Trigonal MoReS2Se2 from first principles

The starting structure is that of MoS2 (R3m), with 1/2 of the Mo replaced by Re and 1/2 of the S replaced by Se in one ordered arrangement.

How was it computed?
VASP relaxed the cell in PBE+D3(BJ), with PBE PAW potentials (S, Se, Mo_sv, Re), a 450 eV cutoff, Gaussian smearing of 0.1 eV.

Computing times, on virtual CPUs of a shared server
Method | k-points | One run
PBE+D3(BJ) (VASP) | 13×13×13 | 2.5 min on 4 CPUs
One run is the wall time to compute the 6-atom cell from scratch, at fixed geometry with those k-points, plus any analysis of its bands, orbitals and charges, which differs between methods.

A machine-learned potential finds that this structure, once disturbed, distorts and gains at least 24 meV per atom. The density of states is a broadened average over interpolated bands, and can be 20% or more from the value at the Fermi level itself. The formation energy's elemental references include the S8 molecule.

What does the calculation predict?
Property | PBE+D3(BJ)
Formation energy (eV/atom) | −0.534
Volume per atom (Å³) | 18.29
Density of states at E_F (states/eV per atom) | 0.53

It has no band gap in PBE+D3(BJ), and the states at the Fermi level are mainly Re d.

Where are the atoms?
data_MoReS2Se2
_symmetry_space_group_name_H-M 'R3m'
_symmetry_Int_Tables_number 160
_cell_length_a 3.187
_cell_length_b 3.187
_cell_length_c 37.421
_cell_angle_alpha 90
_cell_angle_beta 90
_cell_angle_gamma 120
loop_
_atom_site_label
_atom_site_fract_x
_atom_site_fract_y
_atom_site_fract_z
S1 0 0 0.2906
S2 0 0 0.7909
Se1 0 0 0.3787
Se2 0 0 0.8781
Mo1 0 0 0.4987
Re1 0 0 0.9971